Co2PdPt5 (I4/mmm)

This crystal was built from CoPt3 (Pm-3m) by replacing 16.7% of the Pt by Pd in an ordered pattern.

We optimised the atoms and lattice with plane-wave r2SCAN in our DFT code, keeping the symmetry. We then ran optB86b-vdW (VASP) on the result. For comparison we relaxed it with PBEsol (our DFT code) and the machine-learned potential PET-OMat-S.

Computing times, on virtual CPUs of a shared AMD EPYC server
Method | k-points | One run
r2SCAN (our DFT code) | 9×9×9 | 2.7 min on 1 CPU
PBEsol (our DFT code) | 9×9×9 | 1.8 min on 1 CPU
optB86b-vdW (VASP) | 9×9×9 | not given
r2SCAN+rVV10 (our DFT code) | 9×9×9 | 97 s on 1 CPU
PET-OMat-S | n/a | under 1 s on 1 CPU
PBEsol+DMFT (w2dynamics) | 8×8×8 | not given
One run is the wall time to compute the 8-atom cell from scratch, at fixed geometry with those k-points, plus any analysis of its bands, orbitals and charges, which differs between methods. DMFT's k-points and times are for primitive cells, which can have fewer atoms, and one run covers its bands and all the iterations of its loop.

r2SCAN tends to overstate a metal's moments. The density of states is a broadened average over interpolated bands, and can be 20% or more from the value at the Fermi level itself. Bulk Co2PdPt5 was computed with parallel spins. At its relaxed geometry under PBEsol, the lower of two antiparallel starts ends about 20 meV per magnetic atom higher, and no other order was tried.

Property | r2SCAN | PBEsol | PET-OMat-S | optB86b-vdW
Spin moment per atom (μB) | 0.77 | 0.72 | n/a | 0.72
Volume per atom (Å³) | 14.44 | 13.98 | 14.58 | n/a
Bulk modulus (GPa) | n/a | 257 | 209 | n/a
Density of states within 0.4 eV of E_F (states/eV per atom) | 0.81 | 1.34 | n/a | 1.40
Shear modulus (GPa) | n/a | 103 | 78 | n/a
Debye temperature from elasticity (K) | n/a | 333 | 293 | n/a

It has no band gap in r2SCAN. Dynamical mean-field theory (PBEsol+DMFT in w2dynamics; U = 7.3 eV and J = 0.88 eV on Co d; U = 5.1 eV and J = 0.7 eV on Pd d) describes the paramagnet at 600 K. Such results depend on U and J. The paramagnet is a metal whose quasiparticles are damped, so its mass enhancement is rough. It has a mass enhancement of 3.8 and unscreened d moments of up to 1.8 μB.

At 0 K, r2SCAN finds no imaginary vibration at the zone centre.

{"space_group": "I4/mmm (No. 139)", "abc_angstrom": [5.465, 5.465, 7.736], "angles": [90, 90, 90], "sites": [["Co", "4c", 0, 0.5, 0], ["Pd", "2b", 0, 0, 0.5], ["Pt", "2a", 0, 0, 0], ["Pt", "8f", 0.25, 0.25, 0.25]]}